Computed properties of CaCd2ZnS4 (R3m)

CaCd2ZnS4 was derived from MgCd2ZnSe4 (R3m; itself made from ZnSe by substitution) by replacing Mg by Ca, then replacing Se by S.

How was it computed?
Structure relaxed by HSE06 in our DFT code. Relaxed separately: r2SCAN (our DFT code) and the machine-learned potential PET-MAD-S 1.6.

Computing times, on virtual CPUs of a shared AMD EPYC server
Method | k-points | One run
HSE06 (our DFT code) | 5×5×5 | 81 s on 4 CPUs
r2SCAN (our DFT code) | 7×7×7 | 92 s on 1 CPU
r2SCAN+rVV10 (VASP) | 7×7×7 | not given
SCAN+rVV10 (VASP) | 7×7×7 | not given
HISS (our DFT code) | 4×4×4 | 65 s on 2 CPUs
PET-MAD-S 1.6 | n/a | under 1 s on 1 CPU
One run is the wall time to compute the 8-atom cell from scratch, at fixed geometry with those k-points, plus any analysis of its bands, orbitals and charges, which differs between methods. Semilocal runs correct the energies, forces and stresses of HSE06 (our DFT code) and HISS (our DFT code) for a coarse k-mesh, and a single run's time leaves them out.

The formation energy's elemental references include the S8 molecule.

What does the calculation predict?
Property | Method and value
Band gap (eV) | HSE06 gives 2.43, r2SCAN gives 1.86
Formation energy (eV/atom) | HSE06 gives −1.094, r2SCAN gives −1.144, PET-MAD-S 1.6 gives −1.155
Volume per atom (Å³) | HSE06 gives 25.35, r2SCAN gives 25.14, PET-MAD-S 1.6 gives 25.13
Harmonic-mean electron mass (m_e) | r2SCAN gives 0.196
Harmonic-mean hole mass (m_e) | r2SCAN gives 0.66

In HSE06 the gap is nearly direct. Local-orbital LDA in the program CP2K disagrees on the band gap, giving 1.18 eV.

What is known of its stability?
At 0 K, HSE06 finds no imaginary vibration at the zone centre, though PBEsol in our DFT code finds it unstable against strain.

Where are the atoms?
data_CaCd2ZnS4
_symmetry_space_group_name_H-M 'R3m'
_symmetry_Int_Tables_number 160
_cell_length_a 4.134
_cell_length_b 4.134
_cell_length_c 41.108
_cell_angle_alpha 90
_cell_angle_beta 90
_cell_angle_gamma 120
loop_
_atom_site_label
_atom_site_fract_x
_atom_site_fract_y
_atom_site_fract_z
Ca1 0 0 0.7471
Zn1 0 0 0.9967
S1 0 0 0.6801
S2 0 0 0.4408
S3 0 0 0.1905
S4 0 0 0.9399
Cd1 0 0 0.5024
Cd2 0 0 0.2523